VPd4Zn (P4/mmm)

VPd4Zn was modelled from MoPd4Zn (P4/mmm) by replacing Mo by Cr, then replacing Cr by V.

Method
The geometry is from r2SCAN (500 eV cutoff) under symmetry constraints. Values from the hybrid HSE06, PBEsol and the machine-learned potential MACE-MPA-0 follow a separate relaxation.

Computing times, on virtual CPUs of a shared AMD EPYC server
Method | k-points | One run
r2SCAN | 8×8×3 | 62 s on 1 CPU
PBEsol | 8×8×3 | 31 s on 1 CPU
r2SCAN+rVV10 | 8×8×3 | 37 s on 1 CPU
HISS | 8×8×3 | 58 s on 8 CPUs
HSE06 | 8×8×3 | 56 s on 8 CPUs
MACE-MPA-0 | n/a | under 1 s on 1 CPU
One run is the wall time to compute the 12-atom cell from scratch, at fixed geometry with those k-points, plus any analysis of its bands, orbitals and charges, which differs between methods.

HSE06 tends to make a metal's bands too wide and its moments too large, so a GGA is often nearer to measurement. The density of states is a broadened average over interpolated bands, and can be 20% or more from the value at the Fermi level itself.

Structure
{"space_group": "P4/mmm (No. 123)", "abc_angstrom": [2.778, 2.778, 11.079], "angles": [90, 90, 90], "sites": [["Zn", "1d", 0.5, 0.5, 0.5], ["V", "1a", 0, 0, 0], ["Pd", "2g", 0, 0, 0.3455], ["Pd", "2h", 0.5, 0.5, 0.1603]]}

Stability
At 0 K, PBEsol finds no imaginary vibration at the zone centre.

Properties
Property | Method and value
Formation energy (eV/atom) | r2SCAN gives −0.341, HSE06 gives −0.412, PBEsol gives −0.338, MACE-MPA-0 gives −0.339
Volume per atom (Å³) | r2SCAN gives 14.25, HSE06 gives 14.28, PBEsol gives 13.94, MACE-MPA-0 gives 14.76
Bulk modulus (GPa) | r2SCAN gives 181, HSE06 gives 172, PBEsol gives 195, MACE-MPA-0 gives 149
Density of states within 0.4 eV of E_F (states/eV per atom) | r2SCAN gives 0.72, HSE06 gives 0.55, PBEsol gives 0.75
Shear modulus (GPa) | r2SCAN gives 64, PBEsol gives 71, MACE-MPA-0 gives 57
Debye temperature from elasticity (K) | r2SCAN gives 339, PBEsol gives 358, MACE-MPA-0 gives 321

It has no band gap in r2SCAN, and the states at the Fermi level are mainly V d and Pd d. It has none in HISS or HSE06 either.